Trigonal BaYbPBr from first principles

The starting structure is that of YbTe (Fm-3m), with Te replaced by equal parts of P and Br and half of the Yb replaced by Ba in one ordered arrangement.

How was it computed?
PBE: plane-wave DFT (VASP), gave the structure
PET-OMat-S: machine-learned potential, relaxed for itself

The formation energy's elemental references include the Br2 molecule and orthorhombic P. PBE: The 4f electrons are frozen in the core as in Yb2+, so there are no 4f levels or moments. PBE (VASP): With the Yb_2 pseudopotential, volumes can be far from those in all-electron runs with the same functional: YbO's is 5% smaller and YbF2's over 10% smaller, while YbS's is 4% larger.

Where are the atoms?
The crystal is trigonal (R3m). Its primitive cell in extended XYZ format, in Å:
4
Lattice="2.2224 3.8492 0 -2.2224 3.8492 0 0 -2.5662 7.5152" pbc="T T T"
P 0 5.132 7.295
Br 0 2.566 3.984
Ba 0 5.132 1.563
Yb 0 0 5.946

Ba has 3 Br at 3.53 and 3 P at 3.12 Å; Yb has 3 Br at 3.23 and 3 P at 2.90 Å.

What does the calculation predict?
Property | PBE | PET-OMat-S
Band gap (eV) | 1.39 | n/a
Formation energy (eV/atom) | −1.592 | −1.473
Volume per atom (Å³) | 32.14 | 29.41
Mean static permittivity | 15.0 | n/a
Bulk modulus (GPa) | 31 | 34
Harmonic-mean electron mass (m_e) | 0.483 | n/a
Mean electronic permittivity | 5.88 | n/a
Shear modulus (GPa) | 17 | 17
Highest TO phonon at Γ (cm⁻¹) | 229 | 276

In PBE the gap is indirect; the conduction edge is mainly Ba d and Yb d.

What is known of its stability?
At 0 K, PBE finds no imaginary vibration at the zone centre.

Computing times, on virtual CPUs of a shared server
Method | k-points | One run
PBE (VASP) | 7×7×7 | 1.8 min on 1 CPU
PET-OMat-S | n/a | under 1 s on 1 CPU
One run is the wall time to compute the 4-atom cell from scratch, at fixed geometry with those k-points, plus any analysis of its bands, orbitals and charges, which differs between methods.